Orthorhombic Mo4Ru3Al from first principles

This crystal was modelled from Ti4Ru3Al (Pmmm) by replacing Ti by Mo.

VASP relaxed the cell in r2SCAN, with PBE PAW potentials (Al, Mo_sv, Ru_pv), a 450 eV cutoff, Gaussian smearing of 0.1 eV. A copy was also relaxed with the machine-learned potential MACE-MPA-0.

Computing times, on virtual CPUs of a shared Intel Xeon server
Method | k-points | One run
r2SCAN (VASP) | 13×9×5 | not given
r2SCAN (GPAW) | 13×9×5 | 6.7 min on 8 CPUs
rMS-RPBEl (VASP) | 13×9×5 | not given
MACE-MPA-0 | n/a | under 1 s on 1 CPU
One run is the wall time to compute the 8-atom cell from scratch, at fixed geometry with those k-points, plus any analysis of its bands, orbitals and charges, which differs between methods.

A machine-learned potential finds that this structure, once disturbed, distorts and gains at least 203 meV per atom. The density of states is a broadened average over interpolated bands, and can be 20% or more from the value at the Fermi level itself.

Property | Method and value
Formation energy (eV/atom) | r2SCAN gives 0.191, MACE-MPA-0 gives 0.175
Volume per atom (Å³) | r2SCAN gives 14.89, MACE-MPA-0 gives 15.00
Density of states at E_F (states/eV per atom) | r2SCAN gives 1.10

It has no band gap in r2SCAN, and the states at the Fermi level are mainly Mo d and Ru d.

At 0 K, MACE-MPA-0 finds it unstable, with imaginary vibration at the zone centre (down to 156i cm⁻¹). In r2SCAN it is unstable against its elements.

The crystal is orthorhombic (Pmmm). Its primitive cell in POSCAR format:
Mo4Ru3Al
1.0
2.8231 0 0
0 4.6103 0
0 0 9.1531
Al Mo Ru
1 4 3
Direct
0.5 0.5 0.5
0 0 0
0 0 0.5
0 0.5 0.2436
0 0.5 0.7564
0.5 0.5 0
0.5 0 0.2594
0.5 0 0.7406